Computed properties of NaAuBaSe2 (P2/c)

This crystal was modelled from NaAuPbSe2 (P2/c) by replacing Pb by Ba.

Structure relaxed by r2SCAN in our DFT code. Also run on that structure: the hybrid HSE06 (VASP) and the hybrid DSH+SOC (our DFT code). Relaxed separately: PBEsol (our DFT code).

Computing times, on virtual CPUs of a shared Intel Xeon server
Method | k-points | One run
r2SCAN (our DFT code) | 3×5×3 | 86 s on 1 CPU
PBEsol (our DFT code) | 3×5×3 | 48 s on 1 CPU
revTPSS (VASP) | 3×5×3 | not given
OFR2 (VASP) | 3×5×3 | not given
HSE06 (VASP) | 2×3×2 | not given
DSH+SOC (our DFT code) | 2×3×2 | 5.8 min on 4 CPUs
One run is the wall time to compute the 10-atom cell from scratch, at fixed geometry with those k-points, plus any analysis of its bands, orbitals and charges, which differs between methods. One run of DSH+SOC (our DFT code) leaves out the run for its permittivity.

DSH is the doubly screened hybrid on PBE, with full exact exchange at short range, a share 1/ε∞ at long range, and a range that follows from the valence electrons' density. By the cell's electronic permittivity in r2SCAN, 1/ε∞ is 19.7%.

Property | Method and value
Band gap (eV) | r2SCAN gives 2.33, HSE06 gives 2.87, PBEsol gives 1.85, DSH+SOC gives 3.38
Formation energy (eV/atom) | r2SCAN gives −1.401, PBEsol gives −1.173
Volume per atom (Å³) | r2SCAN gives 30.04, PBEsol gives 29.01
Mean static permittivity | r2SCAN gives 10.4, PBEsol gives 11.5
Bulk modulus (GPa) | PBEsol gives 31
Harmonic-mean electron mass (m_e) | r2SCAN gives 0.472, PBEsol gives 0.466
Harmonic-mean hole mass (m_e) | r2SCAN gives 0.72, PBEsol gives 0.67
Long-wavelength refractive index | r2SCAN gives 2.25, PBEsol gives 2.42
Shear modulus (GPa) | PBEsol gives 12
Debye temperature from elasticity (K) | PBEsol gives 156

In r2SCAN the gap is indirect; the valence edge is mainly Se p; the conduction edge is mainly Ba d and Au p.

At 0 K, r2SCAN finds no imaginary vibration at the zone centre.

The crystal is monoclinic (P2/c). Its primitive cell in extended XYZ format, in Å:
10
Lattice="7.399 0 -0.2088 0 5.0694 0 -1.7981 0 8.0596" pbc="T T T"
Na -1.349 2.336 6.045
Na -0.45 2.734 2.015
Se 1.011 1.478 4.281
Se 4.59 3.592 3.569
Se 3.691 1.478 7.599
Se 1.91 3.592 0.252
Au -0.899 0 4.03
Au 0 0 0
Ba 2.351 4.037 5.94
Ba 3.25 1.032 1.911

Ba has 6 Se at 3.29 to 3.33 Å.